Relaxed structures: Ti2Mo3

In Ti2Mo3, one Mo atom in 21 (8-fold site) was replaced by V, Cr or Nb. All runs used one cell of 35 atoms, in which the atoms and the lattice relaxed.

Ti2Mo3 (R-3m), relaxed in r2SCAN+rVV10:
{"group": "R-3m", "cell": {"a": 4.418, "c": 13.849}, "sites": [["Mo", "3a", 0, 0, 0], ["Mo", "6c", 0, 0, 0.1926], ["Ti", "6c", 0, 0, 0.3948]]}

V substituting for Mo (8-fold site) in Ti2Mo3 (R-3m), 1 in 21, spin-polarized, relaxed in r2SCAN:
{"group": "R-3", "cell": {"a": 11.703, "c": 13.909}, "sites": [["Mo", "6c", 0, 0, 0.1929], ["Mo", "18f", 0.0467, 0.8109, 0.8602], ["Mo", "18f", 0.0481, 0.81, 0.667], ["Mo", "18f", 0.0485, 0.8104, 0.4743], ["Ti", "6c", 0, 0, 0.3943], ["Ti", "18f", 0.0466, 0.8073, 0.0615], ["Ti", "18f", 0.0472, 0.8088, 0.2716], ["V", "3a", 0, 0, 0]]}

V substituting for Mo (8-fold site) in Ti2Mo3 (R-3m), 1 in 21, spin-polarized, relaxed in PBEsol:
{"group": "R-3", "cell": {"a": 11.637, "c": 13.7}, "sites": [["Mo", "6c", 0, 0, 0.1907], ["Mo", "18f", 0.0465, 0.8106, 0.8614], ["Mo", "18f", 0.0481, 0.8103, 0.6676], ["Mo", "18f", 0.0485, 0.8107, 0.4735], ["Ti", "6c", 0, 0, 0.3942], ["Ti", "18f", 0.0463, 0.8072, 0.0612], ["Ti", "18f", 0.0474, 0.8086, 0.2706], ["V", "3a", 0, 0, 0]]}

V substituting for Mo (8-fold site) in Ti2Mo3 (R-3m), 1 in 21, spin-polarized, relaxed in r2SCAN+rVV10:
{"group": "R-3", "cell": {"a": 11.674, "c": 13.869}, "sites": [["Mo", "6c", 0, 0, 0.1929], ["Mo", "18f", 0.0467, 0.2358, 0.8604], ["Mo", "18f", 0.048, 0.2381, 0.667], ["Mo", "18f", 0.0485, 0.2381, 0.4742], ["Ti", "6c", 0, 0, 0.3944], ["Ti", "18f", 0.0467, 0.2393, 0.0615], ["Ti", "18f", 0.0472, 0.2384, 0.2715], ["V", "3a", 0, 0, 0]]}

Cr substituting for Mo (8-fold site) in Ti2Mo3 (R-3m), 1 in 21, relaxed in r2SCAN:
{"group": "R-3", "cell": {"a": 11.7, "c": 13.841}, "sites": [["Cr", "3a", 0, 0, 0], ["Mo", "6c", 0, 0, 0.1891], ["Mo", "18f", 0.0471, 0.2371, 0.8602], ["Mo", "18f", 0.0482, 0.2383, 0.4742], ["Mo", "18f", 0.0482, 0.2381, 0.6672], ["Ti", "6c", 0, 0, 0.3943], ["Ti", "18f", 0.0462, 0.2353, 0.0605], ["Ti", "18f", 0.0472, 0.2386, 0.2716]]}

Cr substituting for Mo (8-fold site) in Ti2Mo3 (R-3m), 1 in 21, relaxed in PBEsol:
{"group": "R-3", "cell": {"a": 11.611, "c": 13.704}, "sites": [["Cr", "3a", 0, 0, 0], ["Mo", "6c", 0, 0, 0.19], ["Mo", "18f", 0.0472, 0.8101, 0.8609], ["Mo", "18f", 0.0482, 0.8098, 0.4735], ["Mo", "18f", 0.0482, 0.81, 0.6672], ["Ti", "6c", 0, 0, 0.3948], ["Ti", "18f", 0.0463, 0.8109, 0.0611], ["Ti", "18f", 0.0473, 0.8088, 0.2712]]}

Cr substituting for Mo (8-fold site) in Ti2Mo3 (R-3m), 1 in 21, relaxed in r2SCAN+rVV10:
{"group": "R-3", "cell": {"a": 11.671, "c": 13.8}, "sites": [["Cr", "3a", 0, 0, 0], ["Mo", "6c", 0, 0, 0.1893], ["Mo", "18f", 0.0471, 0.81, 0.8604], ["Mo", "18f", 0.0482, 0.8098, 0.474], ["Mo", "18f", 0.0482, 0.8101, 0.6672], ["Ti", "6c", 0, 0, 0.3944], ["Ti", "18f", 0.0462, 0.811, 0.0606], ["Ti", "18f", 0.0472, 0.8087, 0.2715]]}

Nb substituting for Mo (8-fold site) in Ti2Mo3 (R-3m), 1 in 21, relaxed in r2SCAN:
{"group": "R-3", "cell": {"a": 11.766, "c": 13.855}, "sites": [["Mo", "6c", 0, 0, 0.1925], ["Mo", "18f", 0.0466, 0.2368, 0.8598], ["Mo", "18f", 0.0474, 0.2374, 0.6675], ["Mo", "18f", 0.0482, 0.2372, 0.4742], ["Nb", "3a", 0, 0, 0], ["Ti", "6c", 0, 0, 0.3938], ["Ti", "18f", 0.0475, 0.2431, 0.0614], ["Ti", "18f", 0.0479, 0.2386, 0.2711]]}

Nb substituting for Mo (8-fold site) in Ti2Mo3 (R-3m), 1 in 21, relaxed in PBEsol:
{"group": "R-3", "cell": {"a": 11.67, "c": 13.726}, "sites": [["Mo", "6c", 0, 0, 0.1934], ["Mo", "18f", 0.0469, 0.2373, 0.8603], ["Mo", "18f", 0.0474, 0.2376, 0.6672], ["Mo", "18f", 0.048, 0.2375, 0.4735], ["Nb", "3a", 0, 0, 0], ["Ti", "6c", 0, 0, 0.3945], ["Ti", "18f", 0.0476, 0.2423, 0.0619], ["Ti", "18f", 0.0478, 0.2384, 0.2708]]}

Nb substituting for Mo (8-fold site) in Ti2Mo3 (R-3m), 1 in 21, relaxed in r2SCAN+rVV10:
{"group": "R-3", "cell": {"a": 11.736, "c": 13.816}, "sites": [["Mo", "6c", 0, 0, 0.1927], ["Mo", "18f", 0.0467, 0.2369, 0.86], ["Mo", "18f", 0.0474, 0.2374, 0.6674], ["Mo", "18f", 0.0482, 0.2373, 0.4741], ["Nb", "3a", 0, 0, 0], ["Ti", "6c", 0, 0, 0.3939], ["Ti", "18f", 0.0475, 0.243, 0.0614], ["Ti", "18f", 0.0479, 0.2385, 0.271]]}
